Relaxed structures: Sn3SiGe4

Biaxial strain was applied to Sn3SiGe4 in the (0001) plane. Positive strain is tensile. Indices refer to the conventional cell of the ordered crystal (P3m1). The atoms and the rest of the lattice relaxed, so that the only stress is the imposed one.

Sn3SiGe4 (P3m1), relaxed in PBE (GPAW):
{"group": "P3m1", "cell": {"a": 4.277, "c": 14.078}, "sites": [["Ge", "1a", 0, 0, 0.0971], ["Ge", "1b", "1/3", "2/3", 0.1519], ["Ge", "1c", "2/3", "1/3", 0.6608], ["Ge", "1c", "2/3", "1/3", 0.8388], ["Si", "1a", 0, 0, 0.4072], ["Sn", "1a", 0, 0, 0.593], ["Sn", "1a", 0, 0, 0.9066], ["Sn", "1b", "1/3", "2/3", 0.3445]]}

Sn3SiGe4 (P3m1), +0.5% biaxial strain in the (0001) plane, relaxed in PBE (GPAW):
{"group": "P3m1", "cell": {"a": 4.298, "c": 14.051}, "sites": [["Ge", "1a", 0, 0, 0.0972], ["Ge", "1b", "1/3", "2/3", 0.1517], ["Ge", "1c", "2/3", "1/3", 0.6606], ["Ge", "1c", "2/3", "1/3", 0.8391], ["Si", "1a", 0, 0, 0.407], ["Sn", "1a", 0, 0, 0.5933], ["Sn", "1a", 0, 0, 0.9063], ["Sn", "1b", "1/3", "2/3", 0.3448]]}

Sn3SiGe4 (P3m1), +1% biaxial strain in the (0001) plane, relaxed in PBE (GPAW):
{"group": "P3m1", "cell": {"a": 4.32, "c": 14.024}, "sites": [["Ge", "1a", 0, 0, 0.0973], ["Ge", "1b", "1/3", "2/3", 0.1516], ["Ge", "1c", "2/3", "1/3", 0.6603], ["Ge", "1c", "2/3", "1/3", 0.8394], ["Si", "1a", 0, 0, 0.4068], ["Sn", "1a", 0, 0, 0.5936], ["Sn", "1a", 0, 0, 0.906], ["Sn", "1b", "1/3", "2/3", 0.3451]]}

Sn3SiGe4 (P3m1), +1.5% biaxial strain in the (0001) plane, relaxed in PBE (GPAW):
{"group": "P3m1", "cell": {"a": 4.341, "c": 13.997}, "sites": [["Ge", "1a", 0, 0, 0.0974], ["Ge", "1b", "1/3", "2/3", 0.1514], ["Ge", "1c", "2/3", "1/3", 0.66], ["Ge", "1c", "2/3", "1/3", 0.8396], ["Si", "1a", 0, 0, 0.4066], ["Sn", "1a", 0, 0, 0.5939], ["Sn", "1a", 0, 0, 0.9056], ["Sn", "1b", "1/3", "2/3", 0.3454]]}

Sn3SiGe4 (P3m1), +1.5% biaxial strain in the (0001) plane, other dimensions held, relaxed in PBE (GPAW):
{"group": "P3m1", "cell": {"a": 4.341, "c": 14.078}, "sites": [["Ge", "1a", 0, 0, 0.0972], ["Ge", "1b", "1/3", "2/3", 0.1516], ["Ge", "1c", "2/3", "1/3", 0.6602], ["Ge", "1c", "2/3", "1/3", 0.8393], ["Si", "1a", 0, 0, 0.4069], ["Sn", "1a", 0, 0, 0.5937], ["Sn", "1a", 0, 0, 0.9058], ["Sn", "1b", "1/3", "2/3", 0.3453]]}
